Computed properties of CoNiAgAl3 (I4/mmm)

This crystal was modelled from Co2AgAl3 (P4/mmm) by replacing 50% of the Co by Ni in an ordered pattern.

r2SCAN: meta-GGA DFT (our DFT code), gave the structure
HSE06: hybrid DFT (our DFT code), relaxed for itself
PBEsol: plane-wave DFT (our DFT code), relaxed for itself

Computing times, on virtual CPUs of a shared AMD EPYC server
Method | k-points | One run
r2SCAN (our DFT code) | 8×8×8 | 78 s on 1 CPU
r2SCAN (VASP) | 8×8×8 | not given
PBEsol (our DFT code) | 8×8×8 | 51 s on 1 CPU
mBEEF (VASP) | 8×8×8 | not given
r2SCAN (our DFT code, second run) | 8×8×8 | 61 s on 1 CPU
HISS (our DFT code) | 8×8×8 | 2.5 min on 12 CPUs
HSE06 (our DFT code) | 8×8×8 | 3.6 min on 12 CPUs
One run is the wall time to compute the 12-atom cell from scratch, at fixed geometry with those k-points, plus any analysis of its bands, orbitals and charges, which differs between methods.

The properties listed below are for a state with no moment on Co or Ni. HSE06 tends to make a metal's bands too wide and its moments too large, so a GGA is often nearer to measurement. The density of states is a broadened average over interpolated bands, and can be 20% or more from the value at the Fermi level itself.

{"space_group": "I4/mmm (No. 139)", "abc_angstrom": [4.038, 4.038, 19.23], "angles": [90, 90, 90], "sites": [["Al", "4d", 0, 0.5, 0.25], ["Al", "8g", 0, 0.5, 0.103], ["Co", "4e", 0, 0, 0.1736], ["Ni", "4e", 0, 0, 0.3239], ["Ag", "2a", 0, 0, 0], ["Ag", "2b", 0, 0, 0.5]]}

Property | Method and value
Formation energy (eV/atom) | r2SCAN gives −0.389, HSE06 gives −0.353, PBEsol gives −0.445
Volume per atom (Å³) | r2SCAN gives 13.06, HSE06 gives 13.12, PBEsol gives 12.97
Bulk modulus (GPa) | r2SCAN gives 146, HSE06 gives 136, PBEsol gives 147
Density of states within 0.4 eV of E_F (states/eV per atom) | r2SCAN gives 0.50, HSE06 gives 0.38, PBEsol gives 0.51
Shear modulus (GPa) | r2SCAN gives 58, HSE06 gives 37, PBEsol gives 59

It has no band gap in r2SCAN, and the states at the Fermi level are mainly Co d and Ni d. It has none in HISS or HSE06 either. The force field EAM has no result, as it relaxes the crystal to another structure.

At 0 K, PBEsol finds no imaginary vibration at the zone centre. Its r2SCAN energy of mixing from Co2AgAl3 and Ni2AgAl3 in the P4/mmm structure is +22 meV/atom.